Relaxed structures: NaV2O5

The crystal structure of NaV2O5 was changed from Cmcm to Pmn21 or Pmmn. The composition was held, and the atoms and the lattice relaxed within each structure's symmetry.

NaV2O5 (Cmcm), spin-polarized, unstable to distortion according to a learned potential, relaxed in r2SCAN (VASP):
{"group": "Cmcm", "cell": {"a": 3.613, "b": 10.995, "c": 11.269}, "sites": [["Na", "4c", 0, 0.0951, 0.25], ["O", "4c", 0, 0.2696, 0.75], ["O", "8f", 0, 0.0603, 0.6169], ["O", "8f", 0, 0.2408, 0.0715], ["V", "8f", 0, 0.2053, 0.6]]}

NaV2O5 (Cmcm), spin-polarized, unstable to distortion according to a learned potential, relaxed in PBEsol (VASP):
{"group": "Cmcm", "cell": {"a": 3.609, "b": 11.101, "c": 11.244}, "sites": [["Na", "4c", 0, 0.0936, 0.25], ["O", "4c", 0, 0.2694, 0.75], ["O", "8f", 0, 0.0624, 0.6166], ["O", "8f", 0, 0.242, 0.0712], ["V", "8f", 0, 0.206, 0.5999]]}

NaV2O5 (Pmmn), started as Pmn21, spin-polarized, unstable to distortion according to a learned potential, relaxed in r2SCAN (VASP):
{"group": "Pmmn", "origin": 2, "cell": {"a": 3.594, "b": 11.281, "c": 4.778}, "sites": [["Na", "2b", 0.25, 0.75, 0.1402], ["O", "2a", 0.25, 0.25, 0.5173], ["O", "4e", 0.25, 0.1155, 0.0533], ["O", "4e", 0.25, 0.5715, 0.4881], ["V", "4e", 0.25, 0.0989, 0.3904]]}
